Relaxed structures: WTiO4

Films of WTiO4 with (110) faces were cut to different thicknesses. Each has the bulk's composition, and bare surfaces. Indices refer to the conventional cell of the ordered crystal (I41md). On the tetragonal axes of the simpler crystal in which Ti and W aren't told apart, (110) is of the type {100}. The in-plane lattice was held at the bulk's, and all atoms relaxed.

The (110) surface of WTiO4 (I41md), 4.7 Å film, relaxed in r2SCAN:
12
Lattice="5.5589 0.0254 0 -2.5634 4.9326 0 0 0 17.3502" pbc="T T F"
O -0.328 3.62 6.212
O 4.284 0.758 6.59
Ti -1.029 2.403 7.511
W 0.424 4.729 7.471
O 2.785 1.641 8.381
O -1.212 4.177 8.501
O 0.07 1.711 8.849
O 1.503 4.107 8.969
Ti -2.31 4.869 9.839
W 1.706 2.262 9.88
O 3.002 3.224 10.76
O 0.954 1.154 11.138

The (110) surface of WTiO4 (I41md), 4.7 Å film, relaxed in PBEsol:
12
Lattice="5.5478 0.0001 0 -2.5807 4.9111 0 0 0 17.3502" pbc="T T F"
O -0.366 3.61 6.209
O 4.266 0.75 6.574
Ti -1.038 2.387 7.512
W 0.403 4.693 7.476
O 2.784 1.599 8.397
O -1.211 4.15 8.527
O 0.079 1.694 8.823
O 1.494 4.055 8.954
Ti -2.328 4.843 9.838
W 1.693 2.237 9.874
O 2.975 3.205 10.776
O 0.924 1.155 11.141

The (110) surface of WTiO4 (I41md), 7.1 Å film, relaxed in r2SCAN:
18
Lattice="5.5589 0.0254 0 -2.5634 4.9326 0 0 0 19.7246" pbc="T T F"
O 3.905 1.08 6.436
O -0.161 3.412 6.459
W 0.235 4.925 7.37
Ti 4.21 2.535 7.811
O 2.475 1.786 8.293
O -1.491 4.379 8.299
O 1.226 4.315 8.813
O -0.154 1.839 8.98
W 1.582 2.618 9.862
Ti 2.907 4.811 9.862
O 1.699 0.719 10.745
O 3.25 3.092 10.911
O 4.57 0.717 11.425
O 0.43 3.021 11.431
Ti 0.285 4.906 11.913
W 4.251 2.499 12.354
O 3.095 1.445 13.266
O -0.86 3.959 13.289

The (110) surface of WTiO4 (I41md), 7.1 Å film, relaxed in PBEsol:
18
Lattice="5.5478 0.0001 0 -2.5807 4.9111 0 0 0 19.7246" pbc="T T F"
O 3.85 1.087 6.409
O -0.147 3.367 6.485
W 0.205 4.901 7.4
Ti 4.191 2.488 7.797
O 2.446 1.76 8.305
O -1.525 4.367 8.278
O 1.212 4.289 8.827
O -0.164 1.827 8.987
W 1.559 2.581 9.862
Ti 2.891 4.785 9.862
O 1.694 0.704 10.738
O 3.233 3.068 10.897
O 4.575 0.681 11.447
O 0.42 2.984 11.419
Ti 0.253 4.868 11.927
W 4.243 2.461 12.325
O 3.049 1.436 13.24
O -0.829 3.913 13.316

The (110) surface of WTiO4 (I41md), 9.5 Å film, relaxed in r2SCAN:
24
Lattice="5.5589 0.0254 0 -2.5634 4.9326 0 0 0 22.0989" pbc="T T F"
O 3.866 0.956 6.346
O 0.13 3.32 6.568
Ti 4.305 2.432 7.535
W 0.404 4.851 7.563
O -1.385 4.333 8.174
O 2.571 1.723 8.352
O -0.147 1.799 8.848
O 1.476 4.182 8.893
Ti 0.243 0.1 9.848
W 1.47 2.336 9.92
O 3.204 3.095 10.746
O 1.835 0.621 10.817
O 4.615 0.634 11.282
O 0.425 3.082 11.353
W 4.25 2.349 12.179
Ti 3.022 0.112 12.251
O -1.304 4.169 13.206
O 2.633 1.812 13.251
O -0.208 1.711 13.747
O 1.395 4.346 13.925
W -2.375 4.838 14.536
Ti 1.526 2.42 14.564
O 2.909 3.332 15.531
O 1.086 0.944 15.753

The (110) surface of WTiO4 (I41md), 9.5 Å film, relaxed in PBEsol:
24
Lattice="5.5478 0.0001 0 -2.5807 4.9111 0 0 0 22.0989" pbc="T T F"
O 3.848 0.946 6.337
O 0.107 3.287 6.56
Ti -1.256 2.393 7.547
W 0.377 4.817 7.563
O -1.406 4.304 8.176
O 2.563 1.691 8.363
O -0.14 1.792 8.852
O 1.458 4.146 8.888
Ti 0.231 0.084 9.853
W 1.471 2.325 9.919
O 3.19 3.069 10.748
O 1.813 0.614 10.829
O 4.587 0.614 11.27
O 0.416 3.069 11.351
Ti 3.005 0.084 12.246
W 4.245 2.326 12.18
O 2.634 1.792 13.247
O -1.316 4.146 13.211
O -0.211 1.691 13.736
O 1.368 4.304 13.923
W -2.397 4.817 14.536
Ti 1.517 2.393 14.552
O 2.881 3.287 15.539
O 1.074 0.946 15.762

The (110) surface of WTiO4 (I41md), 11.9 Å film, relaxed in r2SCAN:
30
Lattice="5.5589 0.0254 0 -2.5634 4.9326 0 0 0 24.4733" pbc="T T F"
O 3.762 1.004 6.331
O 0.037 3.362 6.551
Ti 4.238 2.467 7.528
W 0.321 4.892 7.558
O -1.458 4.366 8.175
O 2.509 1.749 8.376
O -0.196 1.841 8.832
O 1.424 4.207 8.855
Ti 0.137 0.136 9.851
W 1.412 2.399 9.926
O 1.721 0.653 10.783
O 3.14 3.155 10.768
O 4.49 0.716 11.219
O 0.331 3.139 11.291
Ti 2.898 0.21 12.237
W 4.224 2.404 12.237
O -1.436 4.207 13.182
O 2.607 1.854 13.254
O -0.166 1.768 13.705
O 1.275 4.307 13.69
W 2.965 4.845 14.547
Ti 1.554 2.663 14.622
O 1.564 0.739 15.618
O 3.218 3.162 15.641
O 4.442 0.581 16.098
O 0.482 3.194 16.298
W 2.683 0.081 16.916
Ti 4.273 2.445 16.945
O -1.102 4.051 17.923
O 3.2 1.344 18.143

The (110) surface of WTiO4 (I41md), 11.9 Å film, relaxed in PBEsol:
30
Lattice="5.5478 0.0001 0 -2.5807 4.9111 0 0 0 24.4733" pbc="T T F"
O 3.756 0.994 6.328
O -0.005 3.335 6.519
Ti 4.214 2.435 7.545
W 0.279 4.852 7.538
O -1.486 4.342 8.19
O 2.501 1.716 8.369
O -0.199 1.839 8.831
O 1.385 4.179 8.842
Ti 0.099 0.127 9.875
W 1.425 2.386 9.89
O 1.683 0.652 10.802
O 3.1 3.135 10.771
O 4.431 0.748 11.244
O 0.321 3.122 11.277
Ti 2.841 0.111 12.237
W 4.257 2.454 12.237
O 2.665 1.815 13.229
O -1.45 4.192 13.197
O -0.151 1.747 13.702
O 1.278 4.249 13.671
Ti 1.55 2.602 14.598
W 2.932 4.827 14.584
O 1.572 0.715 15.631
O 3.204 3.135 15.642
O 4.42 0.557 16.105
O 0.47 3.16 16.283
W 2.681 0.048 16.935
Ti 4.259 2.407 16.928
O -1.11 4.002 17.954
O 3.196 1.332 18.145
